Crystal record: LiAsF6 (C2/m)

This crystal was modelled from LiVF6 (C2/m) by replacing V by As.

How was it computed?
r2SCAN: meta-GGA DFT (our DFT code), gave the structure
HSE06: hybrid DFT (our DFT code), at the r2SCAN geometry
PBEsol: plane-wave DFT (our DFT code), relaxed for itself

Computing times, on virtual CPUs of a shared AMD EPYC server
Method | k-points | One run
r2SCAN (our DFT code) | 6×6×6 | 32 s on 1 CPU
PBEsol (our DFT code) | 6×6×6 | 20 s on 1 CPU
TASK (VASP) | 6×6×6 | not given
HSE06 (our DFT code) | 4×4×4 | 36 s on 1 CPU
DD-PBE0+SOC (our DFT code) | 4×4×4 | 3.9 min on 2 CPUs
RPA@r2SCAN (VASP) | n/a | not given
HSE06+BSE (VASP) | 5×5×5 | not given
One run is the wall time to compute the 8-atom cell from scratch, at fixed geometry with those k-points, plus any analysis of its bands, orbitals and charges, which differs between methods. One run of DD-PBE0+SOC (our DFT code) leaves out the run for its permittivity. The time of a method with +BSE in its name includes its semilocal bands and screening, but not the run whose gap it borrows. The RPA's time for a cell covers about twenty starts of its program, on the primitive cell and several k-meshes, which count as one run.

What does the calculation predict?
Property | r2SCAN | HSE06 | PBEsol
Band gap (eV) | 6.52 | 8.16 | 5.33
Formation energy (eV/atom) | −2.583 | n/a | −2.408
Volume per atom (Å³) | 12.19 | n/a | 12.74
Mean static permittivity | 5.0 | n/a | 5.9
Harmonic-mean electron mass (m_e) | 1.147 | n/a | 1.181

In r2SCAN the gap is nearly direct; the valence edge is mainly F p; the conduction edge is mainly As s and F p. TASK in the program VASP disagrees on the harmonic-mean electron mass, giving 2.163 m_e. The hybrid DD-PBE0+SOC in our DFT code disagrees on the band gap, giving 12.59 eV. Excitons were added by the Bethe-Salpeter equation (HSE06+BSE, in VASP), on PBEsol bands moved rigidly to the gap of HSE06. In tests, such excitons' binding energies lay up to 35% above those of published calculations. The ions are held still. In a polar crystal their screening weakens the real binding, at times severalfold if it is well under 1 eV. The equation's k-mesh and limited bands can put its refractive index 5% off, or 10% near the absorption edge. HSE06's gap is often 1 to 3 eV too narrow in a wide-gap crystal, and about 1 eV in a thin film, which puts the excitons too low by as much, and an index up to 15% too high. In HSE06+BSE, the lowest direct exciton's binding energy is 3.66 eV, the lowest bright exciton's energy is 5.67 eV and the mean refractive index at 589 nm is 1.46. The binding energy counts from the smallest direct gap, and that exciton is dark or weak.

What has been measured?
A sample of this composition has been made, with a cell that fits R-3 (quoted by Mazej et al., 2007).

What is known of its stability?
At 0 K, r2SCAN finds it unstable, with imaginary vibration at the zone centre (down to 55i cm⁻¹). The RPA's numerical error is about 5 meV per atom in a crystal with a clear gap and 15 in one without, or at times three times that, so it doesn't resolve smaller differences. In RPA@r2SCAN (VASP), at the r2SCAN geometry, this crystal's formation energy from the elements is −2.558 eV/atom.

Where are the atoms?
The crystal is monoclinic (C2/m). Its primitive cell in fractional coordinates:
a, b, c = 5.164, 5.164, 5.078 Å; α, β, γ = 119.61°, 119.61°, 61.7°
Li 0 0 0
F 0.2717 0.2717 0.1663
F 0.7283 0.7283 0.8337
F 0.7834 0.3201 0.3217
F 0.2166 0.6799 0.6783
F 0.6799 0.2166 0.6783
F 0.3201 0.7834 0.3217
As 0.5 0.5 0.5